Relaxed structures: AlH3

One point defect at a time was put into AlH3: H vacancy; Al vacancy; F interstitial. The perfect cell has 64 atoms. Its lattice was held, and the atoms relaxed.

AlH3 (Fd-3m), relaxed in PBE (GPAW):
{"group": "Fd-3m", "origin": 2, "cell": {"a": 9.079}, "sites": [["Al", "16d", 0, 0, 0.5], ["H", "48f", 0.07, 0.375, 0.875]]}

A neutral H vacancy in AlH3 (Fd-3m), 64-atom cell, spin-polarized, relaxed in PBE (GPAW):
{"group": "Cmm2", "cell": {"a": 12.84, "b": 12.84, "c": 9.079}, "sites": [["Al", "4d", 0.1213, 0.5, 0.3756], ["Al", "4d", 0.126, 0, 0.3741], ["Al", "4e", 0, 0.1248, 0.6242], ["Al", "4e", 0, 0.3743, 0.6265], ["Al", "8f", 0.125, 0.2483, 0.8754], ["Al", "8f", 0.2474, 0.3749, 0.1254], ["H", "2a", 0, 0, 0.3047], ["H", "2a", 0, 0, 0.6936], ["H", "2b", 0, 0.5, 0.6946], ["H", "4c", 0.25, 0.25, 0.1964], ["H", "4c", 0.25, 0.25, 0.8054], ["H", "4d", 0.2465, 0.5, 0.056], ["H", "4d", 0.2471, 0.5, 0.4417], ["H", "4e", 0, 0.2466, 0.9457], ["H", "4e", 0, 0.2494, 0.5549], ["H", "8f", 0.097, 0.3464, 0.7517], ["H", "8f", 0.0972, 0.4013, 0.5014], ["H", "8f", 0.0977, 0.1513, 0.7496], ["H", "8f", 0.0981, 0.0972, 0.4993], ["H", "8f", 0.1455, 0.4034, 0.2468], ["H", "8f", 0.1509, 0.3461, 0.0004], ["H", "8f", 0.1545, 0.1512, 0.0003], ["H", "8f", 0.1549, 0.0972, 0.2499]]}

A neutral Al vacancy in AlH3 (Fd-3m), 64-atom cell, spin-polarized, relaxed in PBE (GPAW):
{"group": "R-3m", "cell": {"a": 12.84, "c": 15.725}, "sites": [["Al", "9e", 0, 0.5, 0], ["Al", "18g", 0, 0.2519, 0.5], ["Al", "18h", 0.0814, 0.1627, 0.1587], ["H", "18h", 0.0494, 0.0988, 0.0518], ["H", "18h", 0.0641, 0.1283, 0.8095], ["H", "18h", 0.1034, 0.2067, 0.5224], ["H", "18h", 0.1042, 0.2083, 0.2667], ["H", "36i", 0.0346, 0.2661, 0.1381], ["H", "36i", 0.0362, 0.267, 0.3933]]}
